Ti2Sn2S7Se (P3m1)

Ti2Sn2S7Se was modelled from Sn4S7Se (P3m1; itself made from SnS2 by substitution) by replacing 50% of the Sn by Ge in an ordered pattern, then replacing Ge by Ti.

The geometry is from rev-vdW-DF2 (VASP, 500 eV cutoff) under symmetry constraints.

Computing times, on virtual CPUs of a shared server
Method | k-points | One run
rev-vdW-DF2 (VASP) | 11×11×2 | 2.2 min on 8 CPUs
One run is the wall time to compute the 12-atom cell from scratch, at fixed geometry with those k-points, plus any analysis of its bands, orbitals and charges, which differs between methods.

The formation energy's elemental references include the S8 molecule.

Formation energy (eV/atom): rev-vdW-DF2 gives −0.921
Volume per atom (Å³): rev-vdW-DF2 gives 21.42

It has no band gap in rev-vdW-DF2.

data_Ti2Sn2S7Se
_symmetry_space_group_name_H-M 'P3m1'
_symmetry_Int_Tables_number 156
_cell_length_a 3.572
_cell_length_b 3.572
_cell_length_c 23.263
_cell_angle_alpha 90
_cell_angle_beta 90
_cell_angle_gamma 120
loop_
_atom_site_label
_atom_site_fract_x
_atom_site_fract_y
_atom_site_fract_z
S1 0.3333 0.6667 0.0562
S2 0.6667 0.3333 0.1796
S3 0.6667 0.3333 0.4453
S4 0.3333 0.6667 0.5614
S5 0.6667 0.3333 0.6853
S6 0.3333 0.6667 0.8162
S7 0.6667 0.3333 0.9402
Se1 0.3333 0.6667 0.3182
Ti1 0 0 0.9981
Sn1 0 0 0.2452
Ti2 0 0 0.5036
Sn2 0 0 0.7508

Ti has 6 S at 2.46 to 2.47 Å.